Relaxed structures: HfOsP

One point defect at a time was put into HfOsP: P vacancy (next to 3 Hf and 6 Os); Os-on-Hf antisite; Os vacancy. The perfect cell has 27 atoms. Its lattice was held, and the atoms relaxed.

HfOsP (P31m), relaxed in r2SCAN (VASP):
{"group": "P31m", "cell": {"a": 6.384, "c": 3.825}, "sites": [["Hf", "3c", 0, 0.4169, 0.9999], ["Os", "3c", 0, 0.7512, 0.5003], ["P", "1a", 0, 0, 0.0002], ["P", "2b", "1/3", "2/3", 0.4997]]}

HfOsP (P31m), relaxed in PBEsol (VASP):
{"group": "P31m", "cell": {"a": 6.367, "c": 3.8}, "sites": [["Hf", "3c", 0, 0.5834, 0.0003], ["Os", "3c", 0, 0.2477, 0.4995], ["P", "1a", 0, 0, 0.9997], ["P", "2b", "1/3", "2/3", 0.5006]]}

A neutral P vacancy (next to 3 Hf and 6 Os) in HfOsP (P31m), 27-atom cell, relaxed in r2SCAN (VASP):
{"group": "R3m", "cell": {"a": 11.057, "c": 11.476}, "sites": [["Hf", "9b", 0.1904, 0.3807, 0.3327], ["Hf", "9b", 0.1914, 0.3829, 0.0047], ["Hf", "9b", 0.2189, 0.4378, 0.66], ["Os", "9b", 0.0813, 0.1626, 0.1761], ["Os", "9b", 0.0844, 0.1688, 0.5121], ["Os", "9b", 0.086, 0.172, 0.8101], ["P", "3a", 0, 0, 0.3505], ["P", "3a", 0, 0, 0.6646], ["P", "18c", 0.0045, 0.3342, 0.833]]}

A neutral P vacancy (next to 3 Hf and 6 Os) in HfOsP (P31m), 27-atom cell, relaxed in PBEsol (VASP):
{"group": "R3m", "cell": {"a": 11.029, "c": 11.4}, "sites": [["Hf", "9b", 0.1905, 0.381, 0.3327], ["Hf", "9b", 0.1916, 0.3833, 0.0045], ["Hf", "9b", 0.218, 0.4361, 0.6605], ["Os", "9b", 0.0811, 0.1622, 0.1754], ["Os", "9b", 0.0843, 0.1686, 0.5111], ["Os", "9b", 0.0856, 0.1713, 0.8116], ["P", "3a", 0, 0, 0.349], ["P", "3a", 0, 0, 0.6643], ["P", "18c", 0.0043, 0.3342, 0.8332]]}

A neutral Os-on-Hf antisite in HfOsP (P31m), 27-atom cell, relaxed in r2SCAN (VASP):
27
Lattice="6.384 0 3.8254 -3.192 5.5287 3.8254 -3.192 -5.5287 3.8254" pbc="T T T"
Os -1.59 0 1.946
Hf -1.341 -2.357 3.815
Hf -1.341 2.357 3.815
P -0.025 0 3.857
Hf 2.645 0 3.878
Os -2.383 -4.145 5.73
P 3.184 -1.872 5.718
P -3.197 -1.806 5.708
Os 0.766 -1.395 5.738
Os 0.766 1.395 5.738
P -3.197 1.806 5.708
P 3.184 1.872 5.718
Os -2.383 4.145 5.73
P -0.017 -3.728 5.791
Os -1.642 0 5.77
P -0.017 3.728 5.791
P -6.184 0 7.643
P 0.022 0 7.634
Hf 2.669 0 7.577
Hf 1.893 -3.289 7.65
Hf -1.337 -2.251 7.673
Os -3.82 0 7.656
Hf -1.337 2.251 7.673
Hf 1.893 3.289 7.65
Os -1.615 0 9.499
Os 0.819 -1.373 9.562
Os 0.819 1.373 9.562

A neutral Os-on-Hf antisite in HfOsP (P31m), 27-atom cell, relaxed in PBEsol (VASP):
27
Lattice="6.3674 0 3.8002 -3.1837 5.5143 3.8002 -3.1837 -5.5143 3.8002" pbc="T T T"
Os -1.576 0 1.918
Hf -1.335 -2.348 3.791
P -0.028 0 3.828
Hf -1.335 2.348 3.791
Hf 2.635 0 3.852
Os -2.379 -4.14 5.698
P -0.018 -3.718 5.747
P 3.178 -1.866 5.681
P -3.189 -1.803 5.674
Os 0.762 -1.387 5.704
Os -1.631 0 5.731
Os 0.762 1.387 5.704
P -3.189 1.803 5.674
P 3.178 1.866 5.681
P -0.018 3.718 5.747
Os -2.379 4.14 5.698
Hf 2.663 0 7.527
Hf 1.887 -3.274 7.596
Hf -1.335 -2.247 7.62
P -6.187 0 7.594
Os -3.797 0 7.609
P 0.02 0 7.586
Hf -1.335 2.247 7.62
Hf 1.887 3.274 7.596
Os -1.606 0 9.443
Os 0.815 -1.362 9.498
Os 0.815 1.362 9.498

A neutral Os vacancy in HfOsP (P31m), 27-atom cell, relaxed in r2SCAN (VASP):
26
Lattice="6.384 0 3.8254 -3.192 5.5287 3.8254 -3.192 -5.5287 3.8254" pbc="T T T"
P 0.015 0 3.783
Hf 2.686 0 3.763
Hf -1.343 -2.232 3.853
Hf -1.343 2.232 3.853
Os 4.817 0 5.54
Os -2.397 -4.124 5.746
P -0.004 -3.647 5.735
P 3.202 -1.831 5.726
Os 0.803 -1.347 5.693
Os 0.803 1.347 5.693
P 3.202 1.831 5.726
P -0.004 3.647 5.735
Os -2.397 4.124 5.746
P -3.244 -1.837 5.76
P -3.244 1.837 5.76
Os -1.602 0 5.99
Hf 1.87 -3.208 7.61
Hf 2.669 0 7.649
Hf 1.87 3.208 7.61
Hf -1.332 -2.3 7.67
Hf -3.743 0 7.726
P 0.051 0 7.741
Hf -1.332 2.3 7.67
Os 0.781 -1.378 9.573
Os 0.781 1.378 9.573
P 0.013 0 11.391

A neutral Os vacancy in HfOsP (P31m), 27-atom cell, relaxed in PBEsol (VASP):
26
Lattice="6.3674 0 3.8002 -3.1837 5.5143 3.8002 -3.1837 -5.5143 3.8002" pbc="T T T"
Os 0.791 -1.392 1.91
Os 0.791 1.392 1.91
Hf 2.677 0 3.739
Hf -1.34 -2.238 3.826
P 0 0 3.771
Hf -1.34 2.238 3.826
Os 4.809 0 5.527
P 0.003 -3.644 5.698
P -3.234 -1.831 5.722
P 3.193 -1.827 5.685
Os 0.796 -1.339 5.661
Os 0.796 1.339 5.661
P -3.234 1.831 5.722
P 3.193 1.827 5.685
P 0.003 3.644 5.698
Os -1.591 0 5.914
Hf 1.865 -3.202 7.562
Hf -1.324 -2.292 7.615
Hf 2.665 0 7.596
Hf -1.324 2.292 7.615
Hf 1.865 3.202 7.562
Hf -3.728 0 7.675
P 0.052 0 7.68
Os 0.772 -1.367 9.511
Os 0.772 1.367 9.511
P 0.013 0 11.325
